Relaxed structures: GeSi7

A uniaxial stress strained GeSi7 along [111]. Positive strain is tensile. The atoms and the rest of the lattice relaxed, so that the only stress is the imposed one.

GeSi7 (P-43m), -2% uniaxial strain along [111], relaxed in PBE (VASP):
{"group": "R3m", "cell": {"a": 7.804, "c": 9.333}, "sites": [["Ge", "3a", 0, 0, 0.9985], ["Si", "3a", 0, 0, 0.2538], ["Si", "9b", 0.0002, 0.5001, 0.999], ["Si", "9b", 0.004, 0.502, 0.2502]]}

GeSi7 (P-43m), -1% uniaxial strain along [111], relaxed in PBE (VASP):
{"group": "R3m", "cell": {"a": 7.79, "c": 9.429}, "sites": [["Ge", "3a", 0, 0, 0.9993], ["Si", "3a", 0, 0, 0.2533], ["Si", "9b", 0.0001, 0.5, 0.9995], ["Si", "9b", 0.004, 0.502, 0.2496]]}

GeSi7 (P-43m), +1% uniaxial strain along [111], relaxed in PBE (VASP):
{"group": "R3m", "cell": {"a": 7.764, "c": 9.619}, "sites": [["Ge", "3a", 0, 0, 0.9994], ["Si", "3a", 0, 0, 0.7474], ["Si", "9b", 0.0001, 0.5, 0.9996], ["Si", "9b", 0.1686, 0.3372, 0.0848]]}

GeSi7 (P-43m), +2% uniaxial strain along [111], relaxed in PBE (VASP):
{"group": "R3m", "cell": {"a": 7.752, "c": 9.714}, "sites": [["Ge", "3a", 0, 0, 0.9988], ["Si", "3a", 0, 0, 0.7478], ["Si", "9b", 0.0002, 0.5001, 0.9992], ["Si", "9b", 0.1686, 0.3371, 0.0853]]}

GeSi7 (P-43m), +2% uniaxial strain along [111], other dimensions held, relaxed in PBE (VASP):
{"group": "R3m", "cell": {"a": 7.776, "c": 9.714}, "sites": [["Ge", "3a", 0, 0, 0.999], ["Si", "3a", 0, 0, 0.7477], ["Si", "9b", 0.0001, 0.5001, 0.9993], ["Si", "9b", 0.1686, 0.3372, 0.0851]]}
